Relaxed structures: MgAg6Bi

In MgAg6Bi, one Mg atom in 6 was replaced by Li, Cd or In. All runs used one cell of 48 atoms, in which the atoms and the lattice relaxed.

Li substituting for Mg in MgAg6Bi (P-6m2), 1 in 6, relaxed in r2SCAN:
{"group": "P-62m", "cell": {"a": 10.508, "c": 9.599}, "sites": [["Ag", "3f", 0, 0.5106, 0], ["Ag", "3g", 0, 0.5088, 0.5], ["Ag", "6i", 0, 0.8355, 0.2494], ["Ag", "6j", 0.1575, 0.8245, 0], ["Ag", "6k", 0.1574, 0.8233, 0.5], ["Ag", "12l", 0.1681, 0.6661, 0.2501], ["Bi", "6i", 0, 0.3318, 0.249], ["Li", "1a", 0, 0, 0], ["Mg", "1b", 0, 0, 0.5], ["Mg", "2c", "1/3", "2/3", 0], ["Mg", "2d", "1/3", "2/3", 0.5]]}

Li substituting for Mg in MgAg6Bi (P-6m2), 1 in 6, relaxed in PBEsol:
{"group": "P-62m", "cell": {"a": 10.354, "c": 9.531}, "sites": [["Ag", "3f", 0, 0.51, 0], ["Ag", "3g", 0, 0.5078, 0.5], ["Ag", "6i", 0, 0.8347, 0.2492], ["Ag", "6j", 0.1585, 0.8265, 0], ["Ag", "6k", 0.1585, 0.8247, 0.5], ["Ag", "12l", 0.1672, 0.6663, 0.2499], ["Bi", "6i", 0, 0.3323, 0.2492], ["Li", "1a", 0, 0, 0], ["Mg", "1b", 0, 0, 0.5], ["Mg", "2c", "1/3", "2/3", 0], ["Mg", "2d", "1/3", "2/3", 0.5]]}

Cd substituting for Mg in MgAg6Bi (P-6m2), 1 in 6, relaxed in r2SCAN:
{"group": "P-62m", "cell": {"a": 10.525, "c": 9.596}, "sites": [["Ag", "3f", 0, 0.5092, 0], ["Ag", "3g", 0, 0.509, 0.5], ["Ag", "6i", 0, 0.8342, 0.251], ["Ag", "6j", 0.1579, 0.8228, 0], ["Ag", "6k", 0.1571, 0.8235, 0.5], ["Ag", "12l", 0.1683, 0.6665, 0.2502], ["Bi", "6i", 0, 0.3335, 0.2502], ["Cd", "1a", 0, 0, 0], ["Mg", "1b", 0, 0, 0.5], ["Mg", "2c", "1/3", "2/3", 0], ["Mg", "2d", "1/3", "2/3", 0.5]]}

Cd substituting for Mg in MgAg6Bi (P-6m2), 1 in 6, relaxed in PBEsol:
{"group": "P-62m", "cell": {"a": 10.365, "c": 9.539}, "sites": [["Ag", "3f", 0, 0.508, 0], ["Ag", "3g", 0, 0.5078, 0.5], ["Ag", "6i", 0, 0.8334, 0.2505], ["Ag", "6j", 0.1588, 0.8243, 0], ["Ag", "6k", 0.1581, 0.8248, 0.5], ["Ag", "12l", 0.1672, 0.6665, 0.2501], ["Bi", "6i", 0, 0.3334, 0.2502], ["Cd", "1a", 0, 0, 0], ["Mg", "1b", 0, 0, 0.5], ["Mg", "2c", "1/3", "2/3", 0], ["Mg", "2d", "1/3", "2/3", 0.5]]}

In substituting for Mg in MgAg6Bi (P-6m2), 1 in 6, relaxed in r2SCAN:
{"group": "P-62m", "cell": {"a": 10.542, "c": 9.591}, "sites": [["Ag", "3f", 0, 0.4926, 0], ["Ag", "3g", 0, 0.4913, 0.5], ["Ag", "6i", 0, 0.1667, 0.2514], ["Ag", "6j", 0.1574, 0.3367, 0], ["Ag", "6k", 0.1566, 0.3334, 0.5], ["Ag", "12l", 0.1682, 0.5019, 0.2504], ["Bi", "6i", 0, 0.6663, 0.2507], ["In", "1a", 0, 0, 0], ["Mg", "1b", 0, 0, 0.5], ["Mg", "2c", "1/3", "2/3", 0], ["Mg", "2d", "1/3", "2/3", 0.5]]}

In substituting for Mg in MgAg6Bi (P-6m2), 1 in 6, relaxed in PBEsol:
{"group": "P-62m", "cell": {"a": 10.362, "c": 9.569}, "sites": [["Ag", "3f", 0, 0.4937, 0], ["Ag", "3g", 0, 0.4924, 0.5], ["Ag", "6i", 0, 0.1672, 0.2511], ["Ag", "6j", 0.1585, 0.3359, 0], ["Ag", "6k", 0.1579, 0.333, 0.5], ["Ag", "12l", 0.167, 0.5004, 0.2503], ["Bi", "6i", 0, 0.666, 0.2507], ["In", "1a", 0, 0, 0], ["Mg", "1b", 0, 0, 0.5], ["Mg", "2c", "1/3", "2/3", 0], ["Mg", "2d", "1/3", "2/3", 0.5]]}
